Relaxed structures: TiMoC

In TiMoC, one Mo atom in 10 was replaced by V or W. All runs used one cell of 30 atoms, in which the atoms and the lattice relaxed.

TiMoC (I41md), relaxed in r2SCAN:
{"group": "I4_1md", "cell": {"a": 4.248, "c": 8.578}, "sites": [["C", "4a", 0, 0, 0.501], ["Mo", "4a", 0, 0, 0.7378], ["Ti", "4a", 0, 0, 0.2612]]}

TiMoC (I41md), relaxed in r2SCAN+D3(BJ)-ATM:
{"group": "I4_1md", "cell": {"a": 4.239, "c": 8.543}, "sites": [["C", "4a", 0, 0, 0.5009], ["Mo", "4a", 0, 0, 0.7384], ["Ti", "4a", 0, 0, 0.2606]]}

V substituting for Mo in TiMoC (I41md), 1 in 10, relaxed in r2SCAN:
30
Lattice="2.1142 -6.3672 4.2895 6.3422 2.1223 4.2895 -2.1142 6.3672 4.2895" pbc="T T T"
V 0 2.122 1.991
Ti 2.116 0.007 2.239
Mo 2.121 -2.131 4.177
Mo 2.106 2.12 4.181
C 2.114 -4.245 4.32
C 2.109 -0.005 4.3
C 2.116 4.242 4.3
Ti 4.228 0 4.389
Ti 0.003 4.263 4.394
Mo 2.111 -0.008 6.334
Mo 6.346 0.008 6.334
Mo 2.135 4.248 6.333
C 4.163 -4.243 6.441
C 4.228 0 6.446
C 0.012 4.25 6.441
C 4.293 4.243 6.441
Ti 4.242 -2.126 6.53
Ti 0 2.122 6.534
Ti 4.214 2.126 6.53
Mo 4.228 0 8.482
Mo 4.237 4.247 8.471
C 4.226 2.125 8.589
C 4.233 6.372 8.589
Ti 6.351 -2.122 8.679
Ti 2.106 2.122 8.679
Ti 6.339 2.104 8.683
Mo 4.208 2.119 10.622
C 6.33 2.117 10.73
Ti 6.34 -0.008 10.818
Mo 6.335 2.13 12.756

V substituting for Mo in TiMoC (I41md), 1 in 10, relaxed in PBEsol:
30
Lattice="2.1026 -6.3244 4.2552 6.2969 2.1045 4.2552 -2.1026 6.3244 4.2552" pbc="T T T"
V -0.001 2.108 1.988
Ti 2.099 0.005 2.213
Mo 2.109 -2.117 4.154
Mo 2.089 2.104 4.157
C 2.101 -4.217 4.285
C 2.095 -0.006 4.263
Ti 4.199 -0.002 4.345
Ti 0.002 4.23 4.349
C 2.101 4.212 4.263
Mo 2.095 -0.004 6.292
Mo 6.302 -0.001 6.292
Mo 2.119 4.218 6.289
C 4.139 -4.216 6.389
C 4.199 -0.002 6.394
C 0.011 4.22 6.389
C 4.258 4.212 6.389
Ti 4.21 -2.113 6.469
Ti -0.001 2.108 6.476
Ti 4.187 2.108 6.469
Mo 4.199 -0.002 8.423
Mo 4.206 4.216 8.412
C 4.194 2.108 8.518
C 4.2 6.326 8.519
Ti 6.308 -2.111 8.602
Ti 2.089 2.106 8.602
Ti 6.293 2.09 8.604
Mo 4.176 2.102 10.545
C 6.284 2.101 10.644
Ti 6.298 -0.009 10.723
Mo 6.289 2.112 12.664

V substituting for Mo in TiMoC (I41md), 1 in 10, relaxed in r2SCAN+D3(BJ)-ATM:
30
Lattice="2.1105 -6.3552 4.2711 6.3284 2.1173 4.2711 -2.1105 6.3552 4.2711" pbc="T T T"
V 0 2.118 1.99
Ti 2.11 0.007 2.223
Mo 2.115 -2.126 4.166
Mo 2.098 2.116 4.169
C 2.11 -4.237 4.304
C 2.104 -0.005 4.28
C 2.112 4.234 4.279
Ti 4.219 -0.001 4.363
Ti 0.003 4.254 4.37
Mo 2.106 -0.005 6.312
Mo 6.332 0.003 6.312
Mo 2.13 4.239 6.31
C 4.154 -4.235 6.413
C 4.219 -0.001 6.417
C 0.012 4.241 6.413
C 4.284 4.234 6.413
Ti 4.232 -2.123 6.495
Ti 0 2.118 6.504
Ti 4.207 2.122 6.495
Mo 4.23 4.238 8.441
Mo 4.219 -0.001 8.451
Ti 6.338 -2.121 8.637
Ti 2.1 2.12 8.637
C 4.216 2.12 8.55
Ti 6.325 2.1 8.641
C 4.223 6.358 8.551
Mo 4.198 2.114 10.582
C 6.316 2.112 10.684
Ti 6.328 -0.009 10.765
Mo 6.323 2.125 12.708

W substituting for Mo in TiMoC (I41md), 1 in 10, relaxed in r2SCAN:
30
Lattice="2.1224 -6.3779 4.2855 6.367 2.1259 4.2855 -2.1224 6.3779 4.2855" pbc="T T T"
W 0 2.126 2.044
Ti 2.119 -0.002 2.236
Mo 2.123 -2.124 4.184
Mo 2.114 2.126 4.182
C 2.122 -4.252 4.297
C 2.123 -0.001 4.295
C 2.123 4.253 4.294
Ti 0 0.007 4.38
Ti 4.245 0 4.38
Ti 0 4.245 4.38
Mo 2.121 0.005 6.324
Mo 6.368 -0.005 6.324
Mo 2.126 4.25 6.324
C 4.239 -4.253 6.432
C 4.245 0 6.436
C 0.001 4.253 6.438
C 4.25 4.253 6.432
Ti 4.242 -2.125 6.522
Ti 0 2.126 6.53
Ti 4.248 2.125 6.522
Mo 4.245 0 8.468
Mo 4.253 4.252 8.468
C 4.244 2.125 8.58
C 4.244 6.379 8.58
Ti 6.365 -2.128 8.663
Ti 2.125 2.128 8.663
Mo 4.241 2.127 10.61
C 6.366 2.125 10.723
Ti 6.37 0.002 10.807
Mo 6.367 2.124 12.755

W substituting for Mo in TiMoC (I41md), 1 in 10, relaxed in PBEsol:
30
Lattice="2.1077 -6.332 4.2507 6.3256 2.1115 4.2507 -2.1077 6.332 4.2507" pbc="T T T"
W 0 2.111 2.038
Ti 2.107 -0.001 2.21
Mo 2.108 -2.109 4.159
Mo 2.102 2.111 4.158
C 2.108 -4.221 4.259
Ti 0 0.004 4.336
C 2.11 -0.001 4.259
Ti 4.217 0.001 4.336
Ti 0.001 4.217 4.336
C 2.109 4.223 4.259
Mo 2.108 0.004 6.283
Mo 6.326 -0.003 6.283
Mo 2.111 4.222 6.283
C 4.215 -4.221 6.379
C 0 0 6.384
C 4.217 0.001 6.383
C 0.001 4.222 6.384
C 4.219 4.222 6.379
Ti 4.216 -2.109 6.461
Ti 0 2.111 6.466
Ti 4.218 2.11 6.461
Mo 0 -0.001 8.41
Mo 4.217 0.001 8.409
Mo 4.224 4.222 8.409
C 4.217 2.11 8.509
C 4.216 6.334 8.51
Ti 6.323 -2.112 8.584
Ti 2.111 2.113 8.584
Mo 4.215 2.111 10.533
Ti 6.327 0.002 10.712

W substituting for Mo in TiMoC (I41md), 1 in 10, relaxed in r2SCAN+D3(BJ)-ATM:
30
Lattice="2.1172 -6.3643 4.2682 6.3522 2.1216 4.2682 -2.1172 6.3643 4.2682" pbc="T T T"
W 0 2.121 2.041
Ti 2.115 -0.002 2.222
Mo 2.119 -2.119 4.173
Mo 2.109 2.122 4.171
C 2.117 -4.243 4.278
C 2.118 -0.001 4.277
C 2.118 4.244 4.276
Ti 0 0.006 4.358
Ti 4.235 0 4.358
Ti 0.001 4.236 4.358
Mo 2.117 0.004 6.304
Mo 6.353 -0.004 6.304
Mo 2.121 4.241 6.304
C 4.23 -4.244 6.405
C 4.235 0 6.41
C 0.001 4.244 6.411
C 4.24 4.244 6.405
Ti 4.232 -2.12 6.491
Ti 0 2.121 6.498
Ti 4.237 2.121 6.491
Mo 4.235 0 8.44
Mo 4.243 4.243 8.44
C 4.234 2.12 8.544
C 4.234 6.365 8.545
Ti 6.35 -2.123 8.623
Ti 2.12 2.123 8.623
Mo 4.231 2.124 10.572
C 6.351 2.121 10.679
Ti 6.355 0.002 10.759
Mo 6.351 2.119 12.71
